Relaxed structures: Al2B3N5

In Al2B3N5, one Al atom in 6 (site 1 of 2) was replaced by Zn, Ge or Sn. All runs used one cell of 30 atoms, in which the atoms and the lattice relaxed.

Al2B3N5 (Cm), relaxed in PBEsol (VASP):
{"group": "Cm", "cell": {"a": 9.085, "b": 2.751, "c": 6.859, "beta": 118.06}, "sites": [["Al", "2a", 0.0928, 0.5, 0.3919], ["Al", "2a", 0.4067, 0, 0.6086], ["B", "2a", 0.0039, 0, 0.9967], ["B", "2a", 0.2104, 0, 0.8191], ["B", "2a", 0.2863, 0.5, 0.174], ["N", "2a", 0.0278, 0, 0.7859], ["N", "2a", 0.0976, 0.5, 0.1245], ["N", "2a", 0.1975, 0, 0.5842], ["N", "2a", 0.3091, 0.5, 0.954], ["N", "2a", 0.368, 0, 0.3112]]}

Zn substituting for Al (site 1 of 2) in Al2B3N5 (Cm), 1 in 6, spin-polarized, relaxed in PBEsol (VASP):
30
Lattice="-4.5512 -4.074 -0.0368 -4.5512 4.074 -0.0368 3.2634 0 -6.107" pbc="T T T"
N -0.819 -2.705 -5.394
N -0.783 0 -5.433
N -0.819 2.705 -5.394
B -3.817 -1.341 -5.095
B 0.742 0 -5.064
B -3.817 1.341 -5.095
N -3.512 -2.709 -4.255
N -3.59 0 -4.279
N -3.512 2.709 -4.255
Al -1.723 -2.681 -3.768
Zn -1.717 0 -3.763
Al -1.723 2.681 -3.768
N -5.948 0 -2.588
Al -4.109 -2.72 -2.45
N -1.371 -1.414 -2.473
Al -4.096 0 -2.47
N -1.371 1.414 -2.473
Al -4.109 2.72 -2.45
N -8.148 0 -1.369
N -3.59 -1.356 -1.344
N -3.59 1.356 -1.344
B -6.596 0 -1.155
B -2.042 -1.369 -1.103
B -2.042 1.369 -1.103
N -6.142 -1.343 -0.32
N -1.582 0 -0.28
N -6.142 1.343 -0.32
B -4.501 -1.341 -0.068
B -9.064 0 -0.097
B -4.501 1.341 -0.068

Ge substituting for Al (site 1 of 2) in Al2B3N5 (Cm), 1 in 6, relaxed in PBEsol (VASP):
30
Lattice="-4.5261 -4.1309 -0.0126 -4.5261 4.1309 -0.0126 3.2769 0 -6.09" pbc="T T T"
N -0.776 0 -5.38
N -0.765 -2.761 -5.34
N -0.765 2.761 -5.34
B -3.738 -1.393 -5.054
B -3.738 1.393 -5.054
B 0.793 0 -5.039
N -3.46 -2.751 -4.226
N -3.427 0 -4.204
N -3.46 2.751 -4.226
Al -1.684 -2.771 -3.724
Ge -1.616 0 -3.682
Al -1.684 2.771 -3.724
N -1.408 -1.416 -2.513
N -5.915 0 -2.548
N -1.408 1.416 -2.513
Al -4.076 -2.769 -2.42
Al -4.095 0 -2.394
Al -4.076 2.769 -2.42
N -3.594 -1.384 -1.307
N -8.108 0 -1.311
N -3.594 1.384 -1.307
B -2.057 -1.383 -1.091
B -6.564 0 -1.122
B -2.057 1.383 -1.091
N -6.106 -1.383 -0.299
N -1.586 0 -0.286
N -6.106 1.383 -0.299
B -4.493 -1.399 -0.047
B -8.999 0 -0.044
B -4.493 1.399 -0.047

Sn substituting for Al (site 1 of 2) in Al2B3N5 (Cm), 1 in 6, relaxed in PBEsol (VASP):
30
Lattice="-4.5497 -4.1656 -0.0089 -4.5497 4.1656 -0.0089 3.2997 0 -6.1776" pbc="T T T"
N -0.718 0 -5.595
N -0.781 -2.763 -5.421
N -0.781 2.763 -5.421
B 0.821 0 -5.158
B -3.782 -1.397 -5.116
B -3.782 1.397 -5.116
N -3.478 -2.765 -4.288
N -3.566 0 -4.256
N -3.478 2.765 -4.288
Al -1.692 -2.808 -3.769
Sn -1.577 0 -3.754
Al -1.692 2.808 -3.769
N -5.969 0 -2.567
N -1.379 -1.54 -2.458
N -1.379 1.54 -2.458
Al -4.075 -2.807 -2.442
Al -4.144 0 -2.401
Al -4.075 2.807 -2.442
N -3.594 -1.41 -1.35
N -8.153 0 -1.297
N -3.594 1.41 -1.35
B -2.056 -1.433 -1.091
B -6.61 0 -1.113
B -2.056 1.433 -1.091
N -6.146 -1.373 -0.277
N -1.572 0 -0.287
N -6.146 1.373 -0.277
B -4.504 -1.401 -0.079
B -4.504 1.401 -0.079
B -9.059 0 -0.04
